Crystal record: PdPt3Si4 (Amm2)

PdPt3Si4 was built from PdNi3Si4 (Amm2; itself made from NiSi by substitution) by replacing Ni by Pt.

Method
PBEsol: plane-wave DFT (VASP), gave the structure
MACE-MPA-0: machine-learned potential, relaxed for itself

Computing times, on virtual CPUs of a shared server
Method | k-points | One run
PBEsol (VASP) | 11×7×7 | 3.3 min on 1 CPU
r2SCAN (VASP) | 11×7×7 | 3.1 min on 8 CPUs
MACE-MPA-0 | n/a | under 1 s on 1 CPU
One run is the wall time to compute the 8-atom cell from scratch, at fixed geometry with those k-points, plus any analysis of its bands, orbitals and charges, which differs between methods.

The density of states is a broadened average over interpolated bands, and can be 20% or more from the value at the Fermi level itself.

Structure
The crystal is orthorhombic, Amm2 (No. 38), with a = 3.397 Å, b = 6.782 Å, c = 9.896 Å. Its sites are Si 4d (0, 0.249, 0.168), 2b (1/2, 0, 0.831), 2b (1/2, 0, 0.333); Pt 4d (0, 0.248, 0.413), 2b (1/2, 0, 0.088); Pd 2b (1/2, 0, 0.585).

Stability
At 0 K, MACE-MPA-0 finds no imaginary vibration in a supercell of 16 atoms.

Properties
Property | Method and value
Formation energy (eV/atom) | PBEsol gives −0.664, MACE-MPA-0 gives −0.584
Volume per atom (Å³) | PBEsol gives 14.25, MACE-MPA-0 gives 14.36
Bulk modulus (GPa) | MACE-MPA-0 gives 181
Density of states at E_F (states/eV per atom) | PBEsol gives 0.14

It has no band gap in PBEsol.